Relaxed structures: Ag

The amount of Sb in Ag was varied, by putting it in place of one Ag atom in cells of 48, 32 and 18 atoms. In each cell the atoms and the lattice relaxed.

Ag (P63/mmc), relaxed in rSCAN (VASP):
{"group": "P6_3/mmc", "cell": {"a": 2.908, "c": 4.724}, "sites": [["Ag", "2c", "1/3", "2/3", 0.25]]}

Sb substituting for Ag in Ag (P63/mmc), 2.08% Sb, relaxed in r2SCAN (our DFT code):
{"group": "P-62m", "cell": {"a": 10.074, "c": 9.545}, "sites": [["Ag", "1b", 0, 0, 0.5], ["Ag", "2c", "1/3", "2/3", 0], ["Ag", "2d", "1/3", "2/3", 0.5], ["Ag", "3f", 0, 0.4994, 0], ["Ag", "3g", 0, 0.5007, 0.5], ["Ag", "6i", 0, 0.3345, 0.2514], ["Ag", "6i", 0, 0.8306, 0.2541], ["Ag", "6j", 0.1689, 0.83, 0], ["Ag", "6k", 0.1665, 0.3339, 0.5], ["Ag", "12l", 0.1668, 0.6665, 0.2508], ["Sb", "1a", 0, 0, 0]]}

Sb substituting for Ag in Ag (P63/mmc), 2.08% Sb, relaxed in PBEsol (our DFT code):
{"group": "P-62m", "cell": {"a": 9.945, "c": 9.432}, "sites": [["Ag", "1b", 0, 0, 0.5], ["Ag", "2c", "1/3", "2/3", 0], ["Ag", "2d", "1/3", "2/3", 0.5], ["Ag", "3f", 0, 0.4997, 0], ["Ag", "3g", 0, 0.5007, 0.5], ["Ag", "6i", 0, 0.3341, 0.251], ["Ag", "6i", 0, 0.8309, 0.2536], ["Ag", "6j", 0.1687, 0.8305, 0], ["Ag", "6k", 0.1665, 0.334, 0.5], ["Ag", "12l", 0.1668, 0.6663, 0.2507], ["Sb", "1a", 0, 0, 0]]}

Sb substituting for Ag in Ag (P63/mmc), 2.08% Sb, relaxed in HSE06 (our DFT code):
{"group": "P-62m", "cell": {"a": 10.159, "c": 9.614}, "sites": [["Ag", "1b", 0, 0, 0.5], ["Ag", "2c", "1/3", "2/3", 0], ["Ag", "2d", "1/3", "2/3", 0.5], ["Ag", "3f", 0, 0.4996, 0], ["Ag", "3g", 0, 0.5006, 0.5], ["Ag", "6i", 0, 0.3348, 0.2516], ["Ag", "6i", 0, 0.8313, 0.2531], ["Ag", "6j", 0.1685, 0.8307, 0], ["Ag", "6k", 0.1665, 0.3335, 0.5], ["Ag", "12l", 0.1668, 0.6668, 0.2507], ["Sb", "1a", 0, 0, 0]]}

Sb substituting for Ag in Ag (P63/mmc), 3.12% Sb, relaxed in r2SCAN (our DFT code):
{"group": "Imm2", "cell": {"a": 9.572, "b": 11.685, "c": 10.039}, "sites": [["Ag", "2a", 0, 0, 0.0399], ["Ag", "2a", 0, 0, 0.5409], ["Ag", "2b", 0, 0.5, 0.5416], ["Ag", "4c", 0.2458, 0, 0.7118], ["Ag", "4c", 0.2488, 0, 0.208], ["Ag", "4d", 0, 0.1246, 0.2908], ["Ag", "4d", 0, 0.1251, 0.79], ["Ag", "4d", 0, 0.2458, 0.0404], ["Ag", "4d", 0, 0.2501, 0.5414], ["Ag", "4d", 0, 0.373, 0.7874], ["Ag", "4d", 0, 0.3733, 0.2956], ["Ag", "8e", 0.2453, 0.1267, 0.458], ["Ag", "8e", 0.2497, 0.2503, 0.7092], ["Ag", "8e", 0.2498, 0.3752, 0.4594], ["Sb", "2b", 0, 0.5, 0.0407]]}

Sb substituting for Ag in Ag (P63/mmc), 3.12% Sb, relaxed in PBEsol (our DFT code):
{"group": "Imm2", "cell": {"a": 9.452, "b": 11.527, "c": 9.92}, "sites": [["Ag", "2a", 0, 0, 0.0404], ["Ag", "2a", 0, 0, 0.5411], ["Ag", "2b", 0, 0.5, 0.5413], ["Ag", "4c", 0.2465, 0, 0.7113], ["Ag", "4c", 0.2492, 0, 0.2082], ["Ag", "4d", 0, 0.1245, 0.2908], ["Ag", "4d", 0, 0.1252, 0.7905], ["Ag", "4d", 0, 0.2465, 0.0406], ["Ag", "4d", 0, 0.2498, 0.5414], ["Ag", "4d", 0, 0.3733, 0.7877], ["Ag", "4d", 0, 0.3734, 0.2951], ["Ag", "8e", 0.2461, 0.1266, 0.4579], ["Ag", "8e", 0.2499, 0.3753, 0.4594], ["Ag", "8e", 0.25, 0.2501, 0.7089], ["Sb", "2b", 0, 0.5, 0.041]]}

Sb substituting for Ag in Ag (P63/mmc), 3.12% Sb, relaxed in HSE06 (our DFT code):
{"group": "Imm2", "cell": {"a": 9.64, "b": 11.783, "c": 10.118}, "sites": [["Ag", "2a", 0, 0, 0.04], ["Ag", "2a", 0, 0, 0.5411], ["Ag", "2b", 0, 0.5, 0.5415], ["Ag", "4c", 0.2466, 0, 0.7112], ["Ag", "4c", 0.2485, 0, 0.2078], ["Ag", "4d", 0, 0.1248, 0.2914], ["Ag", "4d", 0, 0.1251, 0.7899], ["Ag", "4d", 0, 0.2465, 0.0404], ["Ag", "4d", 0, 0.2503, 0.5413], ["Ag", "4d", 0, 0.3736, 0.7882], ["Ag", "4d", 0, 0.3738, 0.2946], ["Ag", "8e", 0.246, 0.1262, 0.4583], ["Ag", "8e", 0.2494, 0.2506, 0.7093], ["Ag", "8e", 0.2497, 0.375, 0.4592], ["Sb", "2b", 0, 0.5, 0.0406]]}

Sb substituting for Ag in Ag (P63/mmc), 5.56% Sb, relaxed in r2SCAN (our DFT code):
{"group": "R3m", "cell": {"a": 8.775, "c": 14.352}, "sites": [["Ag", "3a", 0, 0, 0.0273], ["Ag", "3a", 0, 0, 0.3611], ["Ag", "9b", 0.1079, 0.554, 0.5301], ["Ag", "9b", 0.1093, 0.5547, 0.192], ["Ag", "9b", 0.1102, 0.2205, 0.1946], ["Ag", "18c", 0.0008, 0.3386, 0.6946], ["Sb", "3a", 0, 0, 0.6943]]}

Sb substituting for Ag in Ag (P63/mmc), 5.56% Sb, relaxed in PBEsol (our DFT code):
{"group": "R3m", "cell": {"a": 8.663, "c": 14.176}, "sites": [["Ag", "3a", 0, 0, 0.3611], ["Ag", "3a", 0, 0, 0.6943], ["Ag", "9b", 0.1084, 0.5542, 0.8632], ["Ag", "9b", 0.1091, 0.5546, 0.5254], ["Ag", "9b", 0.1104, 0.2208, 0.528], ["Ag", "18c", 0.0007, 0.3377, 0.0278], ["Sb", "3a", 0, 0, 0.0278]]}

Sb substituting for Ag in Ag (P63/mmc), 5.56% Sb, relaxed in rSCAN (VASP):
{"group": "R3m", "cell": {"a": 8.766, "c": 14.337}, "sites": [["Ag", "3a", 0, 0, 0.3608], ["Ag", "3a", 0, 0, 0.6944], ["Ag", "9b", 0.108, 0.554, 0.8634], ["Ag", "9b", 0.1093, 0.5546, 0.5252], ["Ag", "9b", 0.1102, 0.2205, 0.528], ["Ag", "18c", 0.0007, 0.3384, 0.0279], ["Sb", "3a", 0, 0, 0.0279]]}

Sb substituting for Ag in Ag (P63/mmc), 5.56% Sb, relaxed in HSE06 (our DFT code):
{"group": "R3m", "cell": {"a": 8.838, "c": 14.454}, "sites": [["Ag", "3a", 0, 0, 0.3604], ["Ag", "3a", 0, 0, 0.6946], ["Ag", "9b", 0.1086, 0.5543, 0.8629], ["Ag", "9b", 0.1101, 0.2201, 0.5278], ["Ag", "9b", 0.1102, 0.5551, 0.526], ["Ag", "18c", 0.0006, 0.338, 0.0278], ["Sb", "3a", 0, 0, 0.0282]]}

Sb substituting for Ag in Ag (P63/mmc), 5.56% Sb, relaxed in LDA (CP2K):
{"group": "R3m", "cell": {"a": 8.605, "c": 14.088}, "sites": [["Ag", "3a", 0, 0, 0.0278], ["Ag", "3a", 0, 0, 0.3609], ["Ag", "9b", 0.1082, 0.5541, 0.53], ["Ag", "9b", 0.1088, 0.5544, 0.1918], ["Ag", "9b", 0.1105, 0.2209, 0.1948], ["Ag", "18c", 0.0008, 0.338, 0.6945], ["Sb", "3a", 0, 0, 0.6943]]}
